Relaxed structures: Nb2VAu2

In Nb2VAu2, every V atom was replaced by Ti, Mo or W. Each began in the structure of Nb2VAu2, and the atoms and the lattice relaxed within its symmetry.

Nb2VAu2 (I4/mmm), relaxed in LDA (GPAW):
{"group": "I4/mmm", "cell": {"a": 3.258, "c": 15.156}, "sites": [["Au", "4e", 0, 0, 0.1963], ["Nb", "4e", 0, 0, 0.4055], ["V", "2a", 0, 0, 0]]}

Nb2VAu2 (I4/mmm), relaxed in LAK (VASP):
{"group": "I4/mmm", "cell": {"a": 3.361, "c": 15.752}, "sites": [["Au", "4e", 0, 0, 0.195], ["Nb", "4e", 0, 0, 0.4062], ["V", "2a", 0, 0, 0]]}

Nb2VAu2 (I4/mmm), relaxed in r2SCAN-L (VASP):
{"group": "I4/mmm", "cell": {"a": 3.311, "c": 15.527}, "sites": [["Au", "4e", 0, 0, 0.196], ["Nb", "4e", 0, 0, 0.4062], ["V", "2a", 0, 0, 0]]}

Nb2TiAu2 (I4/mmm), relaxed in PBEsol (our DFT code):
{"group": "I4/mmm", "cell": {"a": 3.35, "c": 15.123}, "sites": [["Au", "4e", 0, 0, 0.198], ["Nb", "4e", 0, 0, 0.4008], ["Ti", "2a", 0, 0, 0]]}

Nb2TiAu2 (I4/mmm), relaxed in LAK (VASP):
{"group": "I4/mmm", "cell": {"a": 3.427, "c": 15.693}, "sites": [["Au", "4e", 0, 0, 0.1962], ["Nb", "4e", 0, 0, 0.4014], ["Ti", "2a", 0, 0, 0]]}

Nb2TiAu2 (I4/mmm), relaxed in r2SCAN-L (VASP):
{"group": "I4/mmm", "cell": {"a": 3.385, "c": 15.383}, "sites": [["Au", "4e", 0, 0, 0.1972], ["Nb", "4e", 0, 0, 0.4017], ["Ti", "2a", 0, 0, 0]]}

Nb2TiAu2 (I4/mmm), relaxed in HSE06 (our DFT code):
{"group": "I4/mmm", "cell": {"a": 3.353, "c": 15.359}, "sites": [["Au", "4e", 0, 0, 0.198], ["Nb", "4e", 0, 0, 0.4006], ["Ti", "2a", 0, 0, 0]]}

Nb2MoAu2 (I4/mmm), relaxed in LAK (VASP):
{"group": "I4/mmm", "cell": {"a": 3.402, "c": 15.666}, "sites": [["Au", "4e", 0, 0, 0.1971], ["Mo", "2a", 0, 0, 0], ["Nb", "4e", 0, 0, 0.4026]]}

Nb2MoAu2 (I4/mmm), relaxed in r2SCAN-L (VASP):
{"group": "I4/mmm", "cell": {"a": 3.353, "c": 15.454}, "sites": [["Au", "4e", 0, 0, 0.1978], ["Mo", "2a", 0, 0, 0], ["Nb", "4e", 0, 0, 0.4031]]}

Nb2WAu2 (I4/mmm), relaxed in PBEsol (our DFT code):
{"group": "I4/mmm", "cell": {"a": 3.325, "c": 15.203}, "sites": [["Au", "4e", 0, 0, 0.1992], ["Nb", "4e", 0, 0, 0.401], ["W", "2a", 0, 0, 0]]}

Nb2WAu2 (I4/mmm), relaxed in LDA (GPAW):
{"group": "I4/mmm", "cell": {"a": 3.302, "c": 15.144}, "sites": [["Au", "4e", 0, 0, 0.1984], ["Nb", "4e", 0, 0, 0.4017], ["W", "2a", 0, 0, 0]]}

Nb2WAu2 (I4/mmm), relaxed in LAK (VASP):
{"group": "I4/mmm", "cell": {"a": 3.391, "c": 15.71}, "sites": [["Au", "4e", 0, 0, 0.1975], ["Nb", "4e", 0, 0, 0.4024], ["W", "2a", 0, 0, 0]]}

Nb2WAu2 (I4/mmm), relaxed in r2SCAN-L (VASP):
{"group": "I4/mmm", "cell": {"a": 3.354, "c": 15.486}, "sites": [["Au", "4e", 0, 0, 0.1983], ["Nb", "4e", 0, 0, 0.4022], ["W", "2a", 0, 0, 0]]}

Nb2WAu2 (I4/mmm), relaxed in HSE06 (our DFT code):
{"group": "I4/mmm", "cell": {"a": 3.332, "c": 15.331}, "sites": [["Au", "4e", 0, 0, 0.199], ["Nb", "4e", 0, 0, 0.4015], ["W", "2a", 0, 0, 0]]}

Nb2TiAu2 (I4/mmm), held on the lattice of Nb2VAu2, relaxed in r2SCAN (our DFT code):
{"group": "I4/mmm", "cell": {"a": 3.309, "c": 15.329}, "sites": [["Au", "4e", 0, 0, 0.1977], ["Nb", "4e", 0, 0, 0.4013], ["Ti", "2a", 0, 0, 0]]}

Nb2TiAu2 (I4/mmm), held on the lattice of Nb2VAu2, relaxed in PBEsol (our DFT code):
{"group": "I4/mmm", "cell": {"a": 3.285, "c": 15.195}, "sites": [["Au", "4e", 0, 0, 0.1979], ["Nb", "4e", 0, 0, 0.4016], ["Ti", "2a", 0, 0, 0]]}

Nb2TiAu2 (I4/mmm), held on the lattice of Nb2VAu2, relaxed in LAK (VASP):
{"group": "I4/mmm", "cell": {"a": 3.361, "c": 15.755}, "sites": [["Au", "4e", 0, 0, 0.1966], ["Nb", "4e", 0, 0, 0.4014], ["Ti", "2a", 0, 0, 0]]}

Nb2TiAu2 (I4/mmm), held on the lattice of Nb2VAu2, relaxed in r2SCAN-L (VASP):
{"group": "I4/mmm", "cell": {"a": 3.311, "c": 15.525}, "sites": [["Au", "4e", 0, 0, 0.1971], ["Nb", "4e", 0, 0, 0.4024], ["Ti", "2a", 0, 0, 0]]}

Nb2TiAu2 (I4/mmm), held on the lattice of Nb2VAu2, relaxed in HSE06 (our DFT code):
{"group": "I4/mmm", "cell": {"a": 3.288, "c": 15.398}, "sites": [["Au", "4e", 0, 0, 0.1979], ["Nb", "4e", 0, 0, 0.4013], ["Ti", "2a", 0, 0, 0]]}
